Trigonal Hf2Nb3Pt from first principles

Hf2Nb3Pt was modelled from Hf2V3Pt (R-3m) by replacing V by Ta, then replacing Ta by Nb.

r2SCAN: meta-GGA DFT (our DFT code), gave the structure
HSE06: hybrid DFT (our DFT code), relaxed for itself
PBEsol: plane-wave DFT (our DFT code), relaxed for itself
PET-OMAD-S: machine-learned potential, relaxed for itself

Computing times, on virtual CPUs of a shared AMD EPYC server
Method | k-points | One run
r2SCAN (our DFT code) | 8×8×8 | 49 s on 1 CPU
PBEsol (our DFT code) | 8×8×8 | 28 s on 1 CPU
r2SCAN+SOC (our DFT code) | 8×8×8 | 90 s on 2 CPUs
MS-B86bl (VASP) | 8×8×8 | not given
HSE06 (our DFT code) | 7×7×7 | 74 s on 6 CPUs
HSEsol (our DFT code) | 7×7×7 | 56 s on 6 CPUs
PET-OMAD-S | n/a | under 1 s on 1 CPU
PBEsol+DMFT (w2dynamics) | 8×8×8 | not given
One run is the wall time to compute the 6-atom cell from scratch, at fixed geometry with those k-points, plus any analysis of its bands, orbitals and charges, which differs between methods. DMFT's k-points and times are for primitive cells, which can have fewer atoms, and one run covers its bands and all the iterations of its loop.

HSE06 tends to make a metal's bands too wide and its moments too large, so a GGA is often nearer to measurement. The density of states is a broadened average over interpolated bands, and can be 20% or more from the value at the Fermi level itself.

The crystal is trigonal (R-3m). Its primitive cell in POSCAR format:
Hf2Nb3Pt
1.0
4.6 2.677 -1.5455
4.6 0 3.0911
4.6 -2.677 -1.5455
Nb Hf Pt
3 2 1
Direct
0 0 0.5
0.5 0 0
0 0.5 0
0.3721 0.3721 0.3721
0.6279 0.6279 0.6279
0 0 0

Formation energy (eV/atom): r2SCAN gives −0.377, HSE06 gives −0.400, PBEsol gives −0.350, PET-OMAD-S gives −0.322
Volume per atom (Å³): r2SCAN gives 19.03, HSE06 gives 18.93, PBEsol gives 18.58, PET-OMAD-S gives 18.58
Bulk modulus (GPa): HSE06 gives 176, PBEsol gives 178, PET-OMAD-S gives 158
Density of states at E_F (states/eV per atom): r2SCAN gives 0.69, HSE06 gives 0.54, PBEsol gives 0.73
Shear modulus (GPa): HSE06 gives 72, PBEsol gives 69, PET-OMAD-S gives 53
Debye temperature from elasticity (K): HSE06 gives 305, PBEsol gives 298, PET-OMAD-S gives 262

It has no band gap in r2SCAN, and the states at the Fermi level are mainly Nb d and Hf d. It has none in HSE06 or HSEsol either. Dynamical mean-field theory (PBEsol+DMFT in w2dynamics; U = 3 eV and J = 0.48 eV on Nb d) describes the paramagnet at 600 K. Such results depend on U and J. The paramagnet is a Fermi liquid. It has a mass enhancement of 1.1 and no large unscreened d moment.

At 0 K, r2SCAN finds no imaginary vibration at the zone centre.